Relaxed structures: TaNb3P8

Biaxial strain was applied to TaNb3P8 in the (001) plane. Positive strain is tensile. Indices refer to the conventional cell of the ordered crystal (P1). The atoms and the rest of the lattice relaxed, so that the only stress is the imposed one.

TaNb3P8 (P1), relaxed in GAM (VASP) (doubtful: it relaxed to a cell whose proportions differ from the given one's by over 8%):
12
Lattice="-4.4761 0.0139 0.0316 -2.1489 5.8447 0.0002 -0.1137 -1.6996 -6.8018" pbc="T T T"
P -1.815 -0.665 -6.288
P -2.89 2.258 -6.293
Nb -5.12 1.437 -5.414
Ta -6.194 4.359 -5.413
P -3.875 0.229 -3.538
P -4.958 3.164 -3.536
P -1.782 1.003 -3.236
P -2.862 3.923 -3.239
Nb -0.542 -0.199 -1.354
Nb -1.619 2.721 -1.354
P -3.852 1.905 -0.477
P -4.923 4.819 -0.479

TaNb3P8 (P1), +1.2% biaxial strain in the (001) plane, relaxed in r2SCAN (VASP):
12
Lattice="-4.7827 0.0164 0.0106 -2.2982 6.2551 0 -0.1524 -1.83 -6.5343" pbc="T T T"
P -1.878 -0.69 -5.872
P -3.022 2.44 -5.871
Nb -5.43 1.554 -5.213
Ta -6.577 4.684 -5.211
P -4.059 0.274 -3.433
P -5.213 3.413 -3.434
P -2.025 1.034 -3.093
P -3.173 4.162 -3.097
Nb -0.653 -0.241 -1.31
Nb -1.803 2.886 -1.311
P -4.209 2.004 -0.649
P -5.357 5.13 -0.649

TaNb3P8 (P1), +1.2% biaxial strain in the (001) plane, relaxed in PBEsol (GPAW):
12
Lattice="-4.7558 -0.0002 0.0014 -2.2639 6.1624 -0.0001 -0.1704 -1.8103 -6.4923" pbc="T T T"
P -1.891 -0.693 -5.818
P -3.021 2.386 -5.817
Nb -5.406 1.511 -5.194
Ta -6.536 4.594 -5.193
P -4.056 0.253 -3.412
P -5.192 3.338 -3.412
P -1.999 1.017 -3.079
P -3.134 4.096 -3.079
Nb -0.652 -0.24 -1.297
Nb -1.785 2.84 -1.297
P -4.169 1.967 -0.674
P -5.299 5.043 -0.675

TaNb3P8 (P1), +1.2% biaxial strain in the (001) plane, relaxed in GAM (VASP) (doubtful: it relaxed to a cell whose proportions differ from the given one's by over 8%):
12
Lattice="-4.5286 0.0145 0.0378 -2.1747 5.9137 0.0016 -0.1078 -1.7186 -6.7355" pbc="T T T"
P -1.82 -0.667 -6.206
P -2.907 2.29 -6.211
Nb -5.168 1.457 -5.356
Ta -6.254 4.414 -5.356
P -3.901 0.236 -3.497
P -4.996 3.208 -3.495
P -1.818 1.01 -3.203
P -2.907 3.966 -3.207
Nb -0.554 -0.204 -1.338
Nb -1.643 2.752 -1.338
P -3.907 1.925 -0.485
P -4.99 4.872 -0.486

TaNb3P8 (P1), +2.4% biaxial strain in the (001) plane, relaxed in r2SCAN (VASP):
12
Lattice="-4.8394 0.0166 0.0104 -2.3254 6.3293 0.0003 -0.1549 -1.8523 -6.4814" pbc="T T T"
P -1.888 -0.694 -5.813
P -3.046 2.473 -5.812
Nb -5.489 1.575 -5.169
Ta -6.649 4.742 -5.168
P -4.1 0.278 -3.407
P -5.267 3.456 -3.408
P -2.058 1.043 -3.066
P -3.219 4.209 -3.07
Nb -0.668 -0.246 -1.301
Nb -1.832 2.918 -1.301
P -4.271 2.023 -0.655
P -5.433 5.186 -0.654

TaNb3P8 (P1), +2.4% biaxial strain in the (001) plane, relaxed in PBEsol (GPAW):
12
Lattice="-4.8122 -0.0002 0.0018 -2.2907 6.2354 0.0004 -0.1718 -1.832 -6.4335" pbc="T T T"
P -1.902 -0.697 -5.752
P -3.044 2.419 -5.75
Nb -5.462 1.531 -5.145
Ta -6.605 4.651 -5.144
P -4.096 0.256 -3.382
P -5.245 3.379 -3.383
P -2.032 1.027 -3.049
P -3.179 4.143 -3.05
Nb -0.668 -0.246 -1.286
Nb -1.813 2.871 -1.286
P -4.229 1.986 -0.68
P -5.373 5.099 -0.68

TaNb3P8 (P1), +2.4% biaxial strain in the (001) plane, relaxed in GAM (VASP) (doubtful: it relaxed to a cell whose proportions differ from the given one's by over 8%):
12
Lattice="-4.5823 0.0147 0.0411 -2.2005 5.9838 0.0005 -0.1057 -1.7364 -6.6719" pbc="T T T"
P -1.826 -0.668 -6.128
P -2.926 2.325 -6.131
Nb -5.218 1.479 -5.302
Ta -6.316 4.472 -5.302
P -3.928 0.245 -3.463
P -5.035 3.254 -3.462
P -1.857 1.017 -3.171
P -2.957 4.009 -3.175
Nb -0.57 -0.208 -1.325
Nb -1.671 2.783 -1.325
P -3.965 1.941 -0.498
P -5.062 4.925 -0.499

TaNb3P8 (P1), +3.6% biaxial strain in the (001) plane, relaxed in r2SCAN (VASP):
12
Lattice="-4.8961 0.0168 0.0093 -2.3527 6.4035 -0.0001 -0.1589 -1.8745 -6.4206" pbc="T T T"
P -1.897 -0.696 -5.746
P -3.067 2.509 -5.744
Nb -5.547 1.595 -5.118
Ta -6.72 4.8 -5.117
P -4.141 0.285 -3.38
P -5.321 3.501 -3.381
P -2.092 1.05 -3.034
P -3.265 4.254 -3.039
Nb -0.685 -0.251 -1.292
Nb -1.862 2.949 -1.293
P -4.336 2.039 -0.662
P -5.513 5.241 -0.662

TaNb3P8 (P1), +3.6% biaxial strain in the (001) plane, relaxed in PBEsol (GPAW):
12
Lattice="-4.8686 -0.0002 -0.0008 -2.3175 6.3085 0.0001 -0.1776 -1.8546 -6.3656" pbc="T T T"
P -1.908 -0.698 -5.673
P -3.063 2.455 -5.671
Nb -5.519 1.551 -5.09
Ta -6.675 4.708 -5.09
P -4.137 0.262 -3.352
P -5.298 3.423 -3.353
P -2.068 1.034 -3.014
P -3.226 4.188 -3.016
Nb -0.687 -0.252 -1.275
Nb -1.846 2.901 -1.276
P -4.299 2.001 -0.693
P -5.457 5.151 -0.694

TaNb3P8 (P1), +3.6% biaxial strain in the (001) plane, relaxed in GAM (VASP) (doubtful: it relaxed to a cell whose proportions differ from the given one's by over 8%):
12
Lattice="-4.636 0.0149 0.0431 -2.2263 6.0539 0.0004 -0.1059 -1.7563 -6.6087" pbc="T T T"
P -1.83 -0.669 -6.047
P -2.94 2.359 -6.05
Nb -5.268 1.5 -5.248
Ta -6.378 4.529 -5.249
P -3.954 0.252 -3.431
P -5.073 3.3 -3.431
P -1.901 1.021 -3.137
P -3.01 4.051 -3.143
Nb -0.587 -0.215 -1.314
Nb -1.701 2.812 -1.315
P -4.029 1.957 -0.514
P -5.139 4.977 -0.514

TaNb3P8 (P1), +3.6% biaxial strain in the (001) plane, other dimensions held, relaxed in r2SCAN (VASP):
12
Lattice="-4.8961 0.0168 0.0065 -2.3527 6.4035 -0.0003 -0.1621 -1.8754 -6.5874" pbc="T T T"
P -1.909 -0.702 -5.926
P -3.08 2.504 -5.926
Nb -5.561 1.591 -5.257
Ta -6.735 4.795 -5.256
P -4.151 0.28 -3.471
P -5.332 3.497 -3.472
P -2.084 1.054 -3.114
P -3.258 4.258 -3.12
Nb -0.673 -0.248 -1.323
Nb -1.851 2.953 -1.324
P -4.328 2.044 -0.65
P -5.504 5.245 -0.649

TaNb3P8 (P1), +3.6% biaxial strain in the (001) plane, other dimensions held, relaxed in PBEsol (GPAW):
12
Lattice="-4.8686 -0.0002 -0.0007 -2.3175 6.3085 -0.0001 -0.1773 -1.8542 -6.5469" pbc="T T T"
P -1.921 -0.704 -5.875
P -3.076 2.449 -5.874
Nb -5.534 1.546 -5.237
Ta -6.69 4.703 -5.236
P -4.149 0.257 -3.448
P -5.311 3.419 -3.449
P -2.055 1.039 -3.101
P -3.215 4.192 -3.103
Nb -0.671 -0.247 -1.31
Nb -1.831 2.906 -1.31
P -4.286 2.006 -0.671
P -5.443 5.156 -0.672

TaNb3P8 (P1), +3.6% biaxial strain in the (001) plane, other dimensions held, relaxed in GAM (VASP) (doubtful: it relaxed to a cell whose proportions differ from the given one's by over 8%):
12
Lattice="-4.6359 0.0149 0.0333 -2.2263 6.0539 -0.0003 -0.1181 -1.7601 -6.8042" pbc="T T T"
P -1.836 -0.672 -6.258
P -2.947 2.358 -6.262
Nb -5.286 1.495 -5.419
Ta -6.397 4.523 -5.42
P -3.98 0.245 -3.541
P -5.101 3.293 -3.541
P -1.884 1.025 -3.236
P -2.995 4.054 -3.242
Nb -0.58 -0.213 -1.348
Nb -1.695 2.813 -1.349
P -4.035 1.955 -0.505
P -5.146 4.975 -0.506
